Crystal record: Ni2Cu3Al3 (P-6m2)

This crystal was modelled from Ir2Cu3Al3 (P-6m2; itself made from IrAl3 by substitution) by replacing Ir by Rh, then replacing Rh by Ni.

How was it computed?
VASP relaxed the cell in PBE, with PBE PAW potentials (Al, Ni, Cu), a 500 eV cutoff, Gaussian smearing of 0.1 eV. A copy was also relaxed with the machine-learned potential MACE-MPA-0.

Computing times, on virtual CPUs of a shared server
Method | k-points | One run
PBE (VASP) | 11×11×5 | 2.7 min on 1 CPU
revTPSS (VASP) | 11×11×5 | 10 min on 2 CPUs
MACE-MPA-0 | n/a | under 1 s on 1 CPU
One run is the wall time to compute the 8-atom cell from scratch, at fixed geometry with those k-points, plus any analysis of its bands, orbitals and charges, which differs between methods.

A machine-learned potential finds that this structure, once disturbed, distorts and gains at least 30 meV per atom. The density of states is a broadened average over interpolated bands, and can be 20% or more from the value at the Fermi level itself. The properties listed below are for a state with no moment on Ni.

Where are the atoms?
data_Ni2Cu3Al3
_symmetry_space_group_name_H-M 'P-6m2'
_symmetry_Int_Tables_number 187
_cell_length_a 4.045
_cell_length_b 4.045
_cell_length_c 7.519
_cell_angle_alpha 90
_cell_angle_beta 90
_cell_angle_gamma 120
loop_
_atom_site_label
_atom_site_fract_x
_atom_site_fract_y
_atom_site_fract_z
Al1 0.3333 0.6667 0.5
Al2 0 0 0.1776
Cu1 0.3333 0.6667 0
Cu2 0.6667 0.3333 0.3338
Ni1 0.6667 0.3333 0
Ni2 0 0 0.5

What is known of its stability?
At 0 K, MACE-MPA-0 finds it unstable, with imaginary vibration in a supercell of 32 atoms (down to 48i cm⁻¹).

What does the calculation predict?
Method | Formation energy (eV/atom) | Volume per atom (Å³) | Bulk modulus (GPa) | Density of states at E_F (states/eV per atom)
PBE | −0.278 | 13.32 | n/a | 0.49
MACE-MPA-0 | −0.289 | 13.24 | 130 | n/a

It has no band gap in PBE, and the states at the Fermi level are mainly Ni d and Cu d.